Crystal record: Pt3Cu2Zn3 (Immm)

This crystal was built from Ni3Cu2Zn3 (Immm) by replacing Ni by Pt.

The geometry is from r2SCAN (VASP, 500 eV cutoff) under symmetry constraints. Values from PBEsol (VASP) and the machine-learned potential SevenNet-l3i5 follow a separate relaxation.

Computing times, on virtual CPUs of a shared Intel Xeon server
Method | k-points | One run
r2SCAN (VASP) | 12×12×12 | 3.8 min on 16 CPUs
PBEsol (VASP) | 12×12×12 | 2.2 min on 6 CPUs
SevenNet-l3i5 | n/a | under 1 s on 1 CPU
One run is the wall time to compute the 8-atom cell from scratch, at fixed geometry with those k-points, plus any analysis of its bands, orbitals and charges, which differs between methods.

A machine-learned potential finds that this structure, once disturbed, distorts and gains at least 17 meV per atom. The density of states is a broadened average over interpolated bands, and can be 20% or more from the value at the Fermi level itself.

The crystal is orthorhombic (Immm). Its primitive cell in POSCAR format:
Pt3Cu2Zn3
1.0
0 -2.9079 0
-4.3057 0 0
2.1529 1.4539 -8.6859
Pt Cu Zn
3 2 3
Direct
0 0 0
0.1285 0.6285 0.257
0.8715 0.3715 0.743
0.755 0.755 0.51
0.245 0.245 0.49
0.5 0.5 0
0.372 0.872 0.7441
0.628 0.128 0.2559

At 0 K, SevenNet-l3i5 finds it unstable, with imaginary vibration at the zone centre (down to 57i cm⁻¹).

Method | Formation energy (eV/atom) | Volume per atom (Å³) | Density of states at E_F (states/eV per atom)
r2SCAN | −0.418 | 13.59 | 0.23
PBEsol | −0.370 | 13.39 | 0.24
SevenNet-l3i5 | −0.401 | 14.00 | n/a

It has no band gap in r2SCAN.